Orthorhombic Cu4Mg2SiGeSe8 from first principles

This crystal was built from Cu2ZnGeS4 (I-42m) by replacing 50% of the Ge by Si in an ordered pattern, then replacing Zn by Mg, then replacing S by Se.

Method
The geometry is from HSE06 (VASP, 500 eV cutoff) under symmetry constraints. Single-point runs followed with PBEsol+U (Quantum ESPRESSO; U = 6 eV on Cu 3d with atomic projectors). Values from r2SCAN (VASP) follow a separate relaxation.

Computing times, on virtual CPUs of a shared AMD EPYC server
Method | k-points | One run
HSE06 (VASP) | 2×2×2 | not given
r2SCAN (VASP) | 4×4×3 | not given
PBEsol+U (Quantum ESPRESSO) | 4×4×3 | 5.4 min on 4 CPUs
SCAN (VASP) | 4×4×3 | not given
TASK (GPAW) | 4×4×3 | not given
MN12-SX (VASP) | 2×2×2 | not given
One run is the wall time to compute the 16-atom cell from scratch, at fixed geometry with those k-points, plus any analysis of its bands, orbitals and charges, which differs between methods. Semilocal runs correct the energies, forces and stresses of HSE06 (VASP) for a coarse k-mesh, and a single run's time leaves them out.

The HSE06 k-mesh is coarse, which can put its gap about 0.1 eV off.

Properties
Band gap (eV): HSE06 gives 1.55, r2SCAN gives 0.67, PBEsol+U gives 0.77
Formation energy (eV/atom): HSE06 gives −0.662, r2SCAN gives −0.615
Volume per atom (Å³): HSE06 gives 22.52, r2SCAN gives 22.26
Harmonic-mean electron mass (m_e): r2SCAN gives 0.151
Harmonic-mean hole mass (m_e): r2SCAN gives 0.35

In HSE06 the gap is direct in this ordered cell; the valence edge is mainly Cu d and Se p. The machine-learned potential PET-OMAD-S+D3(BJ) disagrees on the formation energy, giving −0.435 eV/atom.

Stability
At 0 K, the machine-learned potential PET-OMAD-S+D3(BJ) finds no imaginary vibration in a supercell of 64 atoms.

Structure
Orthorhombic, Amm2 (No. 38), with a = 8.082 Å, b = 8.078 Å, c = 11.037 Å
Se 4c (0.226, 0, 0.6258), 4c (0.266, 0, 0.1298), 4d (0, 0.227, 0.3754), 4e (1/2, 0.266, 0.3688)
Cu 8f (0.248, 0.250, 0.2502)
Mg 2a (0, 0, 0.0001), 2b (1/2, 0, 0.4999)
Si 2a (0, 0, 0.5004)
Ge 2b (1/2, 0, 0.9995)

Mg has 4 Se at 2.58 to 2.61 Å; Cu has 4 Se at 2.42 to 2.45 Å; Si has 4 Se at 2.29 to 2.30 Å.